Relaxed structures: AgCu2In

Hydrostatic pressure was applied to AgCu2In. The atoms and the lattice relaxed at each pressure.

AgCu2In (F-43m), unstable to distortion according to a learned potential, relaxed in r2SCAN (our DFT code):
{"group": "F-43m", "cell": {"a": 6.275}, "sites": [["Ag", "4c", 0.25, 0.25, 0.25], ["Cu", "4b", 0, 0, 0.5], ["Cu", "4d", 0.25, 0.25, 0.75], ["In", "4a", 0, 0, 0]]}

AgCu2In (F-43m), unstable to distortion according to a learned potential, relaxed in r2SCAN+SOC (our DFT code):
{"group": "F-43m", "cell": {"a": 6.274}, "sites": [["Ag", "4c", 0.25, 0.25, 0.25], ["Cu", "4b", 0, 0, 0.5], ["Cu", "4d", 0.25, 0.25, 0.75], ["In", "4a", 0, 0, 0]]}

AgCu2In (F-43m), unstable to distortion according to a learned potential, relaxed in WC (SIESTA):
{"group": "F-43m", "cell": {"a": 6.26}, "sites": [["Ag", "4c", 0.25, 0.25, 0.25], ["Cu", "4b", 0, 0, 0.5], ["Cu", "4d", 0.25, 0.25, 0.75], ["In", "4a", 0, 0, 0]]}

AgCu2In (F-43m), at 2 GPa, relaxed in r2SCAN (our DFT code):
{"group": "F-43m", "cell": {"a": 6.24}, "sites": [["Ag", "4c", 0.25, 0.25, 0.25], ["Cu", "4b", 0, 0, 0.5], ["Cu", "4d", 0.25, 0.25, 0.75], ["In", "4a", 0, 0, 0]]}

AgCu2In (F-43m), at 2 GPa, relaxed in PBEsol (Quantum ESPRESSO):
{"group": "F-43m", "cell": {"a": 6.192}, "sites": [["Ag", "4c", 0.25, 0.25, 0.25], ["Cu", "4b", 0, 0, 0.5], ["Cu", "4d", 0.25, 0.25, 0.75], ["In", "4a", 0, 0, 0]]}

AgCu2In (F-43m), at 2 GPa, relaxed in PBE (VASP):
{"group": "F-43m", "cell": {"a": 6.319}, "sites": [["Ag", "4c", 0.25, 0.25, 0.25], ["Cu", "4b", 0, 0, 0.5], ["Cu", "4d", 0.25, 0.25, 0.75], ["In", "4a", 0, 0, 0]]}

AgCu2In (F-43m), at 2 GPa, relaxed in r2SCAN+SOC (our DFT code):
{"group": "F-43m", "cell": {"a": 6.239}, "sites": [["Ag", "4c", 0.25, 0.25, 0.25], ["Cu", "4b", 0, 0, 0.5], ["Cu", "4d", 0.25, 0.25, 0.75], ["In", "4a", 0, 0, 0]]}

AgCu2In (F-43m), at 2 GPa, relaxed in WC (SIESTA):
{"group": "F-43m", "cell": {"a": 6.227}, "sites": [["Ag", "4c", 0.25, 0.25, 0.25], ["Cu", "4b", 0, 0, 0.5], ["Cu", "4d", 0.25, 0.25, 0.75], ["In", "4a", 0, 0, 0]]}

AgCu2In (F-43m), at 4 GPa, relaxed in r2SCAN (our DFT code):
{"group": "F-43m", "cell": {"a": 6.209}, "sites": [["Ag", "4c", 0.25, 0.25, 0.25], ["Cu", "4b", 0, 0, 0.5], ["Cu", "4d", 0.25, 0.25, 0.75], ["In", "4a", 0, 0, 0]]}

AgCu2In (F-43m), at 4 GPa, relaxed in PBEsol (Quantum ESPRESSO):
{"group": "F-43m", "cell": {"a": 6.163}, "sites": [["Ag", "4c", 0.25, 0.25, 0.25], ["Cu", "4b", 0, 0, 0.5], ["Cu", "4d", 0.25, 0.25, 0.75], ["In", "4a", 0, 0, 0]]}

AgCu2In (F-43m), at 4 GPa, relaxed in PBE (VASP):
{"group": "F-43m", "cell": {"a": 6.282}, "sites": [["Ag", "4c", 0.25, 0.25, 0.25], ["Cu", "4b", 0, 0, 0.5], ["Cu", "4d", 0.25, 0.25, 0.75], ["In", "4a", 0, 0, 0]]}

AgCu2In (F-43m), at 4 GPa, relaxed in r2SCAN+SOC (our DFT code):
{"group": "F-43m", "cell": {"a": 6.207}, "sites": [["Ag", "4c", 0.25, 0.25, 0.25], ["Cu", "4b", 0, 0, 0.5], ["Cu", "4d", 0.25, 0.25, 0.75], ["In", "4a", 0, 0, 0]]}

AgCu2In (F-43m), at 4 GPa, relaxed in WC (SIESTA):
{"group": "F-43m", "cell": {"a": 6.198}, "sites": [["Ag", "4c", 0.25, 0.25, 0.25], ["Cu", "4b", 0, 0, 0.5], ["Cu", "4d", 0.25, 0.25, 0.75], ["In", "4a", 0, 0, 0]]}

AgCu2In (F-43m), at 6 GPa, relaxed in r2SCAN (our DFT code):
{"group": "F-43m", "cell": {"a": 6.179}, "sites": [["Ag", "4c", 0.25, 0.25, 0.25], ["Cu", "4b", 0, 0, 0.5], ["Cu", "4d", 0.25, 0.25, 0.75], ["In", "4a", 0, 0, 0]]}

AgCu2In (F-43m), at 6 GPa, relaxed in PBEsol (Quantum ESPRESSO):
{"group": "F-43m", "cell": {"a": 6.136}, "sites": [["Ag", "4c", 0.25, 0.25, 0.25], ["Cu", "4b", 0, 0, 0.5], ["Cu", "4d", 0.25, 0.25, 0.75], ["In", "4a", 0, 0, 0]]}

AgCu2In (F-43m), at 6 GPa, relaxed in PBE (VASP):
{"group": "F-43m", "cell": {"a": 6.249}, "sites": [["Ag", "4c", 0.25, 0.25, 0.25], ["Cu", "4b", 0, 0, 0.5], ["Cu", "4d", 0.25, 0.25, 0.75], ["In", "4a", 0, 0, 0]]}

AgCu2In (F-43m), at 6 GPa, relaxed in r2SCAN+SOC (our DFT code):
{"group": "F-43m", "cell": {"a": 6.178}, "sites": [["Ag", "4c", 0.25, 0.25, 0.25], ["Cu", "4b", 0, 0, 0.5], ["Cu", "4d", 0.25, 0.25, 0.75], ["In", "4a", 0, 0, 0]]}

AgCu2In (F-43m), at 8 GPa, relaxed in r2SCAN (our DFT code):
{"group": "F-43m", "cell": {"a": 6.152}, "sites": [["Ag", "4c", 0.25, 0.25, 0.25], ["Cu", "4b", 0, 0, 0.5], ["Cu", "4d", 0.25, 0.25, 0.75], ["In", "4a", 0, 0, 0]]}

AgCu2In (F-43m), at 8 GPa, relaxed in PBEsol (Quantum ESPRESSO):
{"group": "F-43m", "cell": {"a": 6.108}, "sites": [["Ag", "4c", 0.25, 0.25, 0.25], ["Cu", "4b", 0, 0, 0.5], ["Cu", "4d", 0.25, 0.25, 0.75], ["In", "4a", 0, 0, 0]]}

AgCu2In (F-43m), at 8 GPa, relaxed in PBE (VASP):
{"group": "F-43m", "cell": {"a": 6.218}, "sites": [["Ag", "4c", 0.25, 0.25, 0.25], ["Cu", "4b", 0, 0, 0.5], ["Cu", "4d", 0.25, 0.25, 0.75], ["In", "4a", 0, 0, 0]]}

AgCu2In (F-43m), at 8 GPa, relaxed in r2SCAN+SOC (our DFT code):
{"group": "F-43m", "cell": {"a": 6.151}, "sites": [["Ag", "4c", 0.25, 0.25, 0.25], ["Cu", "4b", 0, 0, 0.5], ["Cu", "4d", 0.25, 0.25, 0.75], ["In", "4a", 0, 0, 0]]}

AgCu2In (F-43m), at 8 GPa, relaxed in WC (SIESTA):
{"group": "F-43m", "cell": {"a": 6.146}, "sites": [["Ag", "4c", 0.25, 0.25, 0.25], ["Cu", "4b", 0, 0, 0.5], ["Cu", "4d", 0.25, 0.25, 0.75], ["In", "4a", 0, 0, 0]]}
